Relaxed structures: SnSiC2

Biaxial strain was applied to SnSiC2 in the (0001) plane. Positive strain is tensile. Indices refer to the conventional cell of the ordered crystal (P63mc). The atoms and the rest of the lattice relaxed, so that the only stress is the imposed one.

SnSiC2 (P63mc), -0.8% biaxial strain in the (0001) plane, relaxed in PBE (VASP):
{"group": "P6_3mc", "cell": {"a": 3.315, "c": 11.07}, "sites": [["C", "2a", 0, 0, 0.4874], ["C", "2b", "1/3", "2/3", 0.2663], ["Si", "2b", "1/3", "2/3", 0.4348], ["Sn", "2a", 0, 0, 0.1874]]}

SnSiC2 (P63mc), -1.6% biaxial strain in the (0001) plane, relaxed in PBE (VASP):
{"group": "P6_3mc", "cell": {"a": 3.288, "c": 11.095}, "sites": [["C", "2a", 0, 0, 0.4875], ["C", "2b", "1/3", "2/3", 0.2669], ["Si", "2b", "1/3", "2/3", 0.4348], ["Sn", "2a", 0, 0, 0.1869]]}

SnSiC2 (P63mc), -2.4% biaxial strain in the (0001) plane, relaxed in PBE (VASP):
{"group": "P6_3mc", "cell": {"a": 3.261, "c": 11.12}, "sites": [["C", "2a", 0, 0, 0.4876], ["C", "2b", "1/3", "2/3", 0.2674], ["Si", "2b", "1/3", "2/3", 0.4346], ["Sn", "2a", 0, 0, 0.1863]]}

SnSiC2 (P63mc), -2.4% biaxial strain in the (0001) plane, other dimensions held, relaxed in PBE (VASP):
{"group": "P6_3mc", "cell": {"a": 3.261, "c": 11.045}, "sites": [["C", "2a", 0, 0, 0.4875], ["C", "2b", "1/3", "2/3", 0.2672], ["Si", "2b", "1/3", "2/3", 0.4349], ["Sn", "2a", 0, 0, 0.1864]]}
